Relaxed structures: MgPbSn2Te4

In MgPbSn2Te4, every Mg atom was replaced by Be, Zn, Cd or Hg. Each began in the structure of MgPbSn2Te4, and the atoms and the lattice relaxed within its symmetry.

MgPbSn2Te4 (P2/m), relaxed in r2SCAN+SOC (our DFT code):
{"group": "P2/m", "cell": {"a": 7.708, "b": 4.475, "c": 7.772, "beta": 109.36}, "sites": [["Mg", "1f", 0, 0.5, 0.5], ["Pb", "1a", 0, 0, 0], ["Sn", "1e", 0.5, 0.5, 0], ["Sn", "1g", 0.5, 0, 0.5], ["Te", "2m", 0.2393, 0, 0.7333], ["Te", "2n", 0.2478, 0.5, 0.2641]]}

MgPbSn2Te4 (P2/m), relaxed in r2SCAN0 (VASP):
{"group": "P2/m", "cell": {"a": 7.667, "b": 4.467, "c": 7.724, "beta": 109.43}, "sites": [["Mg", "1f", 0, 0.5, 0.5], ["Pb", "1a", 0, 0, 0], ["Sn", "1e", 0.5, 0.5, 0], ["Sn", "1g", 0.5, 0, 0.5], ["Te", "2m", 0.2388, 0, 0.7336], ["Te", "2n", 0.2468, 0.5, 0.2636]]}

MgPbSn2Te4 (P2/m), relaxed in r2SCAN0+SOC (our DFT code):
{"group": "P2/m", "cell": {"a": 7.682, "b": 4.464, "c": 7.74, "beta": 109.42}, "sites": [["Mg", "1f", 0, 0.5, 0.5], ["Pb", "1a", 0, 0, 0], ["Sn", "1e", 0.5, 0.5, 0], ["Sn", "1g", 0.5, 0, 0.5], ["Te", "2m", 0.2391, 0, 0.7338], ["Te", "2n", 0.2472, 0.5, 0.2636]]}

BePbSn2Te4 (P2/m), unstable to distortion according to a learned potential, relaxed in HSE06 (our DFT code):
{"group": "P2/m", "cell": {"a": 7.433, "b": 4.428, "c": 7.635, "beta": 108.63}, "sites": [["Be", "1f", 0, 0.5, 0.5], ["Pb", "1a", 0, 0, 0], ["Sn", "1e", 0.5, 0.5, 0], ["Sn", "1g", 0.5, 0, 0.5], ["Te", "2m", 0.2391, 0, 0.7321], ["Te", "2n", 0.2171, 0.5, 0.2923]]}

ZnPbSn2Te4 (P2/m), unstable to distortion according to a learned potential, relaxed in HSE06 (our DFT code):
{"group": "P2/m", "cell": {"a": 7.61, "b": 4.426, "c": 7.687, "beta": 109.26}, "sites": [["Pb", "1a", 0, 0, 0], ["Sn", "1e", 0.5, 0.5, 0], ["Sn", "1g", 0.5, 0, 0.5], ["Te", "2m", 0.2354, 0, 0.7298], ["Te", "2n", 0.244, 0.5, 0.2671], ["Zn", "1f", 0, 0.5, 0.5]]}

CdPbSn2Te4 (P2/m), held on the lattice of MgPbSn2Te4, relaxed in r2SCAN (our DFT code):
{"group": "P2/m", "cell": {"a": 7.719, "b": 4.478, "c": 7.771, "beta": 109.34}, "sites": [["Cd", "1f", 0, 0.5, 0.5], ["Pb", "1a", 0, 0, 0], ["Sn", "1e", 0.5, 0.5, 0], ["Sn", "1g", 0.5, 0, 0.5], ["Te", "2m", 0.2444, 0, 0.7389], ["Te", "2n", 0.2507, 0.5, 0.2604]]}

CdPbSn2Te4 (P2/m), held on the lattice of MgPbSn2Te4, relaxed in PBEsol (our DFT code):
{"group": "P2/m", "cell": {"a": 7.623, "b": 4.426, "c": 7.677, "beta": 109.42}, "sites": [["Cd", "1f", 0, 0.5, 0.5], ["Pb", "1a", 0, 0, 0], ["Sn", "1e", 0.5, 0.5, 0], ["Sn", "1g", 0.5, 0, 0.5], ["Te", "2m", 0.244, 0, 0.7384], ["Te", "2n", 0.2508, 0.5, 0.2605]]}

CdPbSn2Te4 (P2/m), held on the lattice of MgPbSn2Te4, relaxed in HSE06 (our DFT code):
{"group": "P2/m", "cell": {"a": 7.697, "b": 4.468, "c": 7.748, "beta": 109.37}, "sites": [["Cd", "1f", 0, 0.5, 0.5], ["Pb", "1a", 0, 0, 0], ["Sn", "1e", 0.5, 0.5, 0], ["Sn", "1g", 0.5, 0, 0.5], ["Te", "2m", 0.2442, 0, 0.7388], ["Te", "2n", 0.2506, 0.5, 0.2603]]}
